Relaxed structures: MnFe2Co

In MnFe2Co, every Co atom was replaced by Ni or Pt. Each began in the structure of MnFe2Co, and the atoms and the lattice relaxed within its symmetry.

MnFe2Co (P3m1), spin-polarized, relaxed in PBE (VASP):
{"group": "P3m1", "cell": {"a": 2.47, "c": 7.908}, "sites": [["Co", "1c", "2/3", "1/3", 0.2467], ["Fe", "1a", 0, 0, 0.5026], ["Fe", "1c", "2/3", "1/3", 0.7539], ["Mn", "1a", 0, 0, 0.9969]]}

MnFe2Pt (P3m1), spin-polarized, relaxed in PBE (GPAW) (doubtful):
{"group": "P3m1", "cell": {"a": 2.707, "c": 8.66}, "sites": [["Fe", "1a", 0, 0, 0.5076], ["Fe", "1c", "2/3", "1/3", 0.7489], ["Mn", "1a", 0, 0, 0.9911], ["Pt", "1c", "2/3", "1/3", 0.2524]]}

MnFe2Pt (P3m1), held on the lattice of MnFe2Co, relaxed in PBE (VASP) (doubtful):
{"group": "P3m1", "cell": {"a": 2.47, "c": 7.908}, "sites": [["Fe", "1a", 0, 0, 0.5211], ["Fe", "1c", "2/3", "1/3", 0.7502], ["Mn", "1a", 0, 0, 0.9792], ["Pt", "1c", "2/3", "1/3", 0.2495]]}
